Relaxed structures: MnCo2Ge

In MnCo2Ge, one Ge atom in 8 was replaced by Zn or In. All runs used one cell of 32 atoms, in which the atoms and the lattice relaxed.

Zn substituting for Ge in MnCo2Ge (Fm-3m), 1 in 8, spin-polarized, relaxed in r2SCAN:
{"group": "Fm-3m", "cell": {"a": 11.358}, "sites": [["Co", "32f", 0.1247, 0.1247, 0.1247], ["Co", "32f", 0.1267, 0.1267, 0.3733], ["Ge", "4a", 0, 0, 0], ["Ge", "24d", 0, 0.25, 0.25], ["Mn", "8c", 0.25, 0.25, 0.25], ["Mn", "24e", 0, 0, 0.2525], ["Zn", "4b", 0, 0, 0.5]]}

Zn substituting for Ge in MnCo2Ge (Fm-3m), 1 in 8, spin-polarized, relaxed in PBEsol:
{"group": "Fm-3m", "cell": {"a": 11.289}, "sites": [["Co", "32f", 0.1246, 0.1246, 0.1246], ["Co", "32f", 0.1267, 0.1267, 0.3733], ["Ge", "4a", 0, 0, 0], ["Ge", "24d", 0, 0.25, 0.25], ["Mn", "8c", 0.25, 0.25, 0.25], ["Mn", "24e", 0, 0, 0.2527], ["Zn", "4b", 0, 0, 0.5]]}

Zn substituting for Ge in MnCo2Ge (Fm-3m), 1 in 8, spin-polarized, relaxed in r2SCAN+rVV10:
{"group": "Fm-3m", "cell": {"a": 11.323}, "sites": [["Co", "32f", 0.1247, 0.1247, 0.1247], ["Co", "32f", 0.1267, 0.1267, 0.3733], ["Ge", "4a", 0, 0, 0], ["Ge", "24d", 0, 0.25, 0.25], ["Mn", "8c", 0.25, 0.25, 0.25], ["Mn", "24e", 0, 0, 0.2525], ["Zn", "4b", 0, 0, 0.5]]}

In substituting for Ge in MnCo2Ge (Fm-3m), 1 in 8, spin-polarized, relaxed in r2SCAN:
{"group": "Fm-3m", "cell": {"a": 11.434}, "sites": [["Co", "32f", 0.1248, 0.1248, 0.1248], ["Co", "32f", 0.1293, 0.1293, 0.3707], ["Ge", "4a", 0, 0, 0], ["Ge", "24d", 0, 0.25, 0.25], ["In", "4b", 0, 0, 0.5], ["Mn", "8c", 0.25, 0.25, 0.25], ["Mn", "24e", 0, 0, 0.2497]]}

In substituting for Ge in MnCo2Ge (Fm-3m), 1 in 8, spin-polarized, relaxed in PBEsol:
{"group": "Fm-3m", "cell": {"a": 11.364}, "sites": [["Co", "32f", 0.1247, 0.1247, 0.1247], ["Co", "32f", 0.1295, 0.1295, 0.3705], ["Ge", "4a", 0, 0, 0], ["Ge", "24d", 0, 0.25, 0.25], ["In", "4b", 0, 0, 0.5], ["Mn", "8c", 0.25, 0.25, 0.25], ["Mn", "24e", 0, 0, 0.25]]}

In substituting for Ge in MnCo2Ge (Fm-3m), 1 in 8, spin-polarized, relaxed in r2SCAN+rVV10:
{"group": "Fm-3m", "cell": {"a": 11.398}, "sites": [["Co", "32f", 0.1248, 0.1248, 0.1248], ["Co", "32f", 0.1292, 0.1292, 0.3708], ["Ge", "4a", 0, 0, 0], ["Ge", "24d", 0, 0.25, 0.25], ["In", "4b", 0, 0, 0.5], ["Mn", "8c", 0.25, 0.25, 0.25], ["Mn", "24e", 0, 0, 0.2497]]}
